Relaxed structures: SrZnO2

Films of SrZnO2 with (11-20) faces were cut to different thicknesses. Each has the bulk's composition, and bare surfaces. Indices refer to the conventional cell of the ordered crystal (R-3m). The in-plane lattice was held at the bulk's, and all atoms relaxed.

SrZnO2 (R-3m), relaxed in PBEsol (Quantum ESPRESSO):
{"group": "R-3m", "cell": {"a": 3.789, "c": 17.784}, "sites": [["O", "6c", 0, 0, 0.4018], ["Sr", "3a", 0, 0, 0], ["Zn", "3b", 0, 0, 0.5]]}

SrZnO2 (R-3m), relaxed in vdW-DF-cx (SIESTA):
{"group": "R-3m", "cell": {"a": 3.782, "c": 18.011}, "sites": [["O", "6c", 0, 0, 0.402], ["Sr", "3a", 0, 0, 0], ["Zn", "3b", 0, 0, 0.5]]}

The (11-20) surface of SrZnO2 (R-3m), 3.8 Å film, relaxed in HSE06 (VASP):
8
Lattice="6.3983 0.0062 0 -2.2955 6.2191 0 0 0 14.8998" pbc="T T F"
Zn 3.199 0.003 6.387
O 4.708 0.868 6.502
O -0.605 5.358 6.502
Sr -1.148 3.11 6.976
Sr 0 0 7.923
O 0.542 2.248 8.398
O 3.56 3.977 8.398
Zn 2.051 3.113 8.512

The (11-20) surface of SrZnO2 (R-3m), 3.8 Å film, relaxed in PBEsol (Quantum ESPRESSO):
8
Lattice="6.3188 0.0006 0 -2.2724 6.1564 0 0 0 14.8998" pbc="T T F"
Zn 3.159 0 6.462
O 4.686 0.817 6.529
O -0.64 5.34 6.529
Sr -1.136 3.078 6.898
Sr 0 0 8.002
O 0.497 2.262 8.37
Zn 2.023 3.078 8.438
O 3.55 3.895 8.37

The (11-20) surface of SrZnO2 (R-3m), 3.8 Å film, relaxed in r2SCAN (VASP):
8
Lattice="6.3845 0.0079 0 -2.2888 6.201 0 0 0 14.8998" pbc="T T F"
Zn 3.192 0.004 6.478
O 4.727 0.819 6.546
O -0.631 5.39 6.546
Sr -1.144 3.101 6.866
Sr 0 0 8.033
O 0.513 2.29 8.354
Zn 2.048 3.104 8.422
O 3.582 3.919 8.354

The (11-20) surface of SrZnO2 (R-3m), 3.8 Å film, relaxed in vdW-DF-cx (SIESTA):
8
Lattice="6.3882 0.0303 0 -2.2684 6.1456 0 0 0 14.8998" pbc="T T F"
Zn 3.194 0.015 6.503
O 4.759 0.805 6.526
O -0.639 5.371 6.526
Sr -1.134 3.073 6.85
Sr 0 0 8.05
O 0.495 2.298 8.374
Zn 2.06 3.088 8.397
O 3.625 3.878 8.374

The (11-20) surface of SrZnO2 (R-3m), 5.7 Å film, relaxed in HSE06 (VASP):
12
Lattice="6.3983 0.0062 0 -2.2955 6.2191 0 0 0 16.7996" pbc="T T F"
Zn 3.199 0.003 6.554
O 4.749 0.808 6.607
Sr -1.148 3.11 6.629
O -0.646 5.417 6.607
Sr 0 0 8.4
O 0.411 2.497 8.4
Zn 2.051 3.113 8.4
O 3.692 3.728 8.4
Zn 3.199 0.003 10.246
O 4.749 0.808 10.193
Sr -1.148 3.11 10.171
O -0.646 5.417 10.193

The (11-20) surface of SrZnO2 (R-3m), 5.7 Å film, relaxed in PBEsol (Quantum ESPRESSO):
12
Lattice="6.3188 0.0006 0 -2.2724 6.1564 0 0 0 16.7996" pbc="T T F"
Zn 3.159 0 6.629
O 4.711 0.784 6.63
Sr -1.136 3.078 6.626
O -0.665 5.373 6.63
Sr 0 0 8.4
O 0.383 2.48 8.4
Zn 2.023 3.078 8.4
O 3.663 3.677 8.4
Zn 3.159 0 10.171
O 4.711 0.784 10.17
Sr -1.136 3.078 10.173
O -0.665 5.373 10.17

The (11-20) surface of SrZnO2 (R-3m), 5.7 Å film, relaxed in r2SCAN (VASP):
12
Lattice="6.3845 0.0079 0 -2.2888 6.201 0 0 0 16.7996" pbc="T T F"
Zn 3.192 0.004 6.618
O 4.749 0.792 6.623
Sr -1.144 3.101 6.612
O -0.653 5.417 6.623
Sr 0 0 8.4
O 0.403 2.502 8.4
Zn 2.048 3.104 8.4
O 3.693 3.707 8.4
Zn 3.192 0.004 10.182
O 4.749 0.792 10.177
Sr -1.144 3.101 10.188
O -0.653 5.417 10.177

The (11-20) surface of SrZnO2 (R-3m), 5.7 Å film, relaxed in vdW-DF-cx (SIESTA):
12
Lattice="6.3882 0.0303 0 -2.2684 6.1456 0 0 0 16.7996" pbc="T T F"
O 4.775 0.784 6.617
Sr -1.134 3.073 6.615
O -0.655 5.392 6.617
Zn 3.194 0.015 6.666
Sr 0 0 8.4
O 0.398 2.486 8.4
Zn 2.06 3.088 8.4
O 3.721 3.69 8.4
Zn 3.194 0.015 10.134
O 4.775 0.784 10.182
Sr -1.134 3.073 10.185
O -0.655 5.392 10.182

The (11-20) surface of SrZnO2 (R-3m), 7.6 Å film, relaxed in HSE06 (VASP):
16
Lattice="6.3983 0.0062 0 -2.2955 6.2191 0 0 0 18.6994" pbc="T T F"
Zn 3.199 0.003 6.497
O 4.747 0.803 6.578
O -0.644 5.423 6.578
Sr -1.148 3.11 6.714
Sr 0 0 8.247
O 0.415 2.484 8.417
O 3.687 3.742 8.417
Zn 2.051 3.113 8.453
Zn 3.199 0.003 10.246
O 4.835 0.632 10.282
O -0.732 5.593 10.282
Sr -1.148 3.11 10.452
Sr 0 0 11.985
O 0.504 2.313 12.122
O 3.599 3.912 12.122
Zn 2.051 3.113 12.203

The (11-20) surface of SrZnO2 (R-3m), 7.6 Å film, relaxed in PBEsol (Quantum ESPRESSO):
16
Lattice="6.3188 0.0006 0 -2.2724 6.1564 0 0 0 18.6994" pbc="T T F"
Zn 3.159 0 6.588
O 4.709 0.78 6.614
O -0.663 5.377 6.614
Sr -1.136 3.078 6.707
Sr 0 0 8.279
O 0.388 2.466 8.421
O 3.658 3.691 8.421
Zn 2.023 3.078 8.468
Zn 3.159 0 10.232
O 4.794 0.613 10.278
O -0.748 5.544 10.278
Sr -1.136 3.078 10.42
Sr 0 0 11.993
O 0.474 2.299 12.086
Zn 2.023 3.078 12.111
O 3.573 3.858 12.086

The (11-20) surface of SrZnO2 (R-3m), 7.6 Å film, relaxed in r2SCAN (VASP):
16
Lattice="6.3845 0.0079 0 -2.2888 6.201 0 0 0 18.6994" pbc="T T F"
Zn 3.192 0.004 6.563
O 4.747 0.787 6.6
O -0.652 5.422 6.6
Sr -1.144 3.101 6.679
Sr 0 0 8.279
O 0.407 2.489 8.41
O 3.689 3.72 8.41
Zn 2.048 3.104 8.451
Zn 3.192 0.004 10.249
O 4.833 0.619 10.29
O -0.738 5.59 10.29
Sr -1.144 3.101 10.421
Sr 0 0 12.02
O 0.493 2.321 12.1
Zn 2.048 3.104 12.136
O 3.603 3.888 12.1

The (11-20) surface of SrZnO2 (R-3m), 7.6 Å film, relaxed in vdW-DF-cx (SIESTA):
16
Lattice="6.3882 0.0303 0 -2.2684 6.1456 0 0 0 18.6994" pbc="T T F"
Zn 3.194 0.015 6.627
O 4.771 0.783 6.604
O -0.652 5.393 6.604
Sr -1.134 3.073 6.7
Sr 0 0 8.287
O 0.404 2.474 8.432
O 3.716 3.702 8.432
Zn 2.06 3.088 8.494
Zn 3.194 0.015 10.205
O 4.85 0.63 10.267
O -0.73 5.546 10.267
Sr -1.134 3.073 10.412
Sr 0 0 12
O 0.483 2.32 12.096
Zn 2.06 3.088 12.073
O 3.637 3.856 12.096
